ZrPtS4 (Imma)

This crystal was built from TiSnS4 (Imma; itself made from SnS2 by substitution) by replacing Ti by Zr, then replacing Sn by Pt.

The DFT code relaxed the cell in PBE, with the DFT code's soft PAW datasets, plane waves to 420 eV, Gaussian smearing of 0.02 eV. A copy was also relaxed with the machine-learned potential PET-MAD-S 1.6 and r2SCAN.

Computing times, on virtual CPUs of a shared Intel Xeon (Granite Rapids) server
Method | k-points | One run
PBE | 5×5×5 | 84 s on 1 CPU
r2SCAN | 5×5×5 | 70 s on 1 CPU
PET-MAD-S 1.6 | n/a | under 1 s on 1 CPU
One run is the wall time to compute the 12-atom cell from scratch, at fixed geometry with those k-points, plus any analysis of its bands, orbitals and charges, which differs between methods.

A machine-learned potential finds that this structure, once disturbed, distorts and gains at least 11 meV per atom. Spin-orbit coupling is left out of the properties listed below, though the crystal holds Pt. The formation energy's elemental references include the S8 molecule.

The crystal is orthorhombic (Imma). Its primitive cell in POSCAR format:
ZrPtS4
1.0
-3.6941 3.661 4.8497
3.6941 -3.661 4.8497
3.6941 3.661 -4.8497
S Zr Pt
8 2 2
Direct
0.247 0.7521 0.495
0.7571 0.7521 0.005
0.7344 0.6995 0.465
0.7344 0.2694 0.035
0.753 0.2479 0.505
0.2429 0.2479 0.995
0.2656 0.3005 0.535
0.2656 0.7306 0.965
0 0.5 0
0 0 0.5
0.5 0.5 0
0 0.5 0.5

At 0 K, PBE finds it unstable, with imaginary vibration at the zone centre (down to 103i cm⁻¹).

Band gap (eV): PBE gives 0.53, r2SCAN gives 0.77
Formation energy (eV/atom): PBE gives −0.856, PET-MAD-S 1.6 gives −1.050, r2SCAN gives −1.036
Volume per atom (Å³): PBE gives 21.86, PET-MAD-S 1.6 gives 21.80, r2SCAN gives 21.57
Bulk modulus (GPa): PBE gives 37, PET-MAD-S 1.6 gives 43
Harmonic-mean electron mass (m_e): PBE gives 0.417, r2SCAN gives 0.413

In PBE the gap is indirect; the valence edge is mainly S p and Pt d; the conduction edge is mainly S p, Pt d and Zr d.